Relaxed structures: Mg2CdZnO4

In Mg2CdZnO4, every Cd atom was replaced by Cu, Ge or Hg. Each began in the structure of Mg2CdZnO4, and the atoms and the lattice relaxed within its symmetry.

Mg2CdZnO4 (P4/mmm), relaxed in LDA (CP2K):
{"group": "P4/mmm", "cell": {"a": 4.372, "c": 4.384}, "sites": [["Cd", "1c", 0.5, 0.5, 0], ["Mg", "2e", 0, 0.5, 0.5], ["O", "1b", 0, 0, 0.5], ["O", "1d", 0.5, 0.5, 0.5], ["O", "2f", 0, 0.5, 0], ["Zn", "1a", 0, 0, 0]]}

Mg2CuZnO4 (P4/mmm), unstable to distortion according to a learned potential, relaxed in PBEsol (VASP):
{"group": "P4/mmm", "cell": {"a": 4.223, "c": 4.206}, "sites": [["Cu", "1c", 0.5, 0.5, 0], ["Mg", "2e", 0, 0.5, 0.5], ["O", "1b", 0, 0, 0.5], ["O", "1d", 0.5, 0.5, 0.5], ["O", "2f", 0, 0.5, 0], ["Zn", "1a", 0, 0, 0]]}

Mg2CuZnO4 (P4/mmm), unstable to distortion according to a learned potential, relaxed in LDA (CP2K):
{"group": "P4/mmm", "cell": {"a": 4.197, "c": 4.189}, "sites": [["Cu", "1c", 0.5, 0.5, 0], ["Mg", "2e", 0, 0.5, 0.5], ["O", "1b", 0, 0, 0.5], ["O", "1d", 0.5, 0.5, 0.5], ["O", "2f", 0, 0.5, 0], ["Zn", "1a", 0, 0, 0]]}

Mg2GeZnO4 (P4/mmm), unstable to distortion according to a learned potential, relaxed in PBEsol (VASP):
{"group": "P4/mmm", "cell": {"a": 4.388, "c": 4.379}, "sites": [["Ge", "1c", 0.5, 0.5, 0], ["Mg", "2e", 0, 0.5, 0.5], ["O", "1b", 0, 0, 0.5], ["O", "1d", 0.5, 0.5, 0.5], ["O", "2f", 0, 0.5, 0], ["Zn", "1a", 0, 0, 0]]}

Mg2GeZnO4 (P4/mmm), unstable to distortion according to a learned potential, relaxed in LDA (CP2K):
{"group": "P4/mmm", "cell": {"a": 4.357, "c": 4.353}, "sites": [["Ge", "1c", 0.5, 0.5, 0], ["Mg", "2e", 0, 0.5, 0.5], ["O", "1b", 0, 0, 0.5], ["O", "1d", 0.5, 0.5, 0.5], ["O", "2f", 0, 0.5, 0], ["Zn", "1a", 0, 0, 0]]}

Mg2HgZnO4 (P4/mmm), relaxed in PBEsol (VASP):
{"group": "P4/mmm", "cell": {"a": 4.479, "c": 4.46}, "sites": [["Hg", "1c", 0.5, 0.5, 0], ["Mg", "2e", 0, 0.5, 0.5], ["O", "1b", 0, 0, 0.5], ["O", "1d", 0.5, 0.5, 0.5], ["O", "2f", 0, 0.5, 0], ["Zn", "1a", 0, 0, 0]]}

Mg2HgZnO4 (P4/mmm), relaxed in LDA (CP2K):
{"group": "P4/mmm", "cell": {"a": 4.443, "c": 4.449}, "sites": [["Hg", "1c", 0.5, 0.5, 0], ["Mg", "2e", 0, 0.5, 0.5], ["O", "1b", 0, 0, 0.5], ["O", "1d", 0.5, 0.5, 0.5], ["O", "2f", 0, 0.5, 0], ["Zn", "1a", 0, 0, 0]]}

Mg2CuZnO4 (P4/mmm), held on the lattice of Mg2CdZnO4, spin-polarized, relaxed in r2SCAN (VASP):
{"group": "P4/mmm", "cell": {"a": 4.403, "c": 4.404}, "sites": [["Cu", "1c", 0.5, 0.5, 0], ["Mg", "2e", 0, 0.5, 0.5], ["O", "1b", 0, 0, 0.5], ["O", "1d", 0.5, 0.5, 0.5], ["O", "2f", 0, 0.5, 0], ["Zn", "1a", 0, 0, 0]]}

Mg2CuZnO4 (P4/mmm), held on the lattice of Mg2CdZnO4, spin-polarized, relaxed in PBEsol (VASP) (doubtful):
{"group": "P4/mmm", "cell": {"a": 4.402, "c": 4.402}, "sites": [["Cu", "1c", 0.5, 0.5, 0], ["Mg", "2e", 0, 0.5, 0.5], ["O", "1b", 0, 0, 0.5], ["O", "1d", 0.5, 0.5, 0.5], ["O", "2f", 0, 0.5, 0], ["Zn", "1a", 0, 0, 0]]}

Mg2CuZnO4 (P4/mmm), held on the lattice of Mg2CdZnO4, spin-polarized, relaxed in LDA (CP2K) (doubtful):
{"group": "P4/mmm", "cell": {"a": 4.373, "c": 4.383}, "sites": [["Cu", "1c", 0.5, 0.5, 0], ["Mg", "2e", 0, 0.5, 0.5], ["O", "1b", 0, 0, 0.5], ["O", "1d", 0.5, 0.5, 0.5], ["O", "2f", 0, 0.5, 0], ["Zn", "1a", 0, 0, 0]]}
